Tetragonal TbCo4P2 from first principles

The starting structure is that of ZrNi4P2 (P42/mnm), with Zr replaced by Tb, and Ni replaced by Co.

VASP relaxed the atoms and the lattice in PBE, with PBE PAW potentials (P, Co, Tb_3), a 520 eV cutoff, Gaussian smearing of 0.1 eV and 4×4×8 k-points along the computed cell's own vectors. The spins are collinear and spin–orbit coupling is left out, so no moment has an orbital part. An atom's moment is the part within a sphere round it, so the atoms' moments needn't add up to the cell's. In a test, a search of spin orders like the one below ended with antiparallel spins for three in four known antiferromagnets, and with parallel ones for seven in eight ferromagnets.

Computing times, on virtual CPUs of a shared Intel Xeon server
Method | k-points | Work | Runs | Total CPU time
PBE (VASP) | 4×4×8 | 1 cell of 14 atoms, relaxed | 5 | 5.1 h
A total includes any relaxation, mostly from another method's geometry, and further runs for band edges, spin states, other properties or references, whose cells and meshes can differ.

The 4f electrons of Tb are frozen in the core, as in Tb³⁺, so no computed moment includes theirs. By Hund's rules the free ion has 9 μB, from spin and orbit together, and a crystal's field can lower that. The PBE formation energy is against the pure elements, each relaxed by the same method, and has no fitted corrections. In a test on known compounds, such values lay typically 0.05 eV per atom from measured enthalpies, and over 0.18 in one case of ten. It doesn't show whether the crystal is stable against other compounds.

Net spin moment of the 14-atom cell, without the 4f electrons of Tb: PBE gives 3.61 μB
Formation energy: PBE gives −0.754 eV/atom
Volume: PBE gives 12.67 Å³ per atom

In PBE the state given has parallel spins, and no gap or one of under 0.1 eV. Its spins started with sizes of 2.5 μB on Co. The crystal was first relaxed from a start with parallel spins, and two other patterns of signs were then tried at that geometry. The first state is the one given. The nearest other had antiparallel spins that cancel, and lay within 1 meV per atom of Co of it, above or below. So small a difference leaves the true order open. The relaxation kept the symmetry of the atoms and their starting spins. Any distortions of under 0.02 Å were then averaged out.

The crystal is tetragonal (P42/mnm). Its 14-atom cell in JSON:
{"lattice_angstrom": [[7.0751, 0.0, 0.0], [0.0, 7.0751, 0.0], [0.0, 0.0, 3.5448]], "species": ["P", "P", "P", "P", "Co", "Co", "Co", "Co", "Co", "Co", "Co", "Co", "Tb", "Tb"], "fractional": [[0.2238, 0.7762, 0.0], [0.7238, 0.7238, 0.5], [0.2762, 0.2762, 0.5], [0.7762, 0.2238, 0.0], [0.0802, 0.3407, 0.0], [0.1593, 0.5802, 0.5], [0.8407, 0.4198, 0.5], [0.9198, 0.6593, 0.0], [0.5802, 0.1593, 0.5], [0.4198, 0.8407, 0.5], [0.3407, 0.0802, 0.0], [0.6593, 0.9198, 0.0], [0.0, 0.0, 0.5], [0.5, 0.5, 0.0]]}

Spin moments in μB, without the 4f electrons of Tb, in the same order of atoms:
PBE: 0.00 0.00 0.00 0.00 0.47 0.47 0.47 0.47 0.47 0.47 0.47 0.47 −0.03 −0.03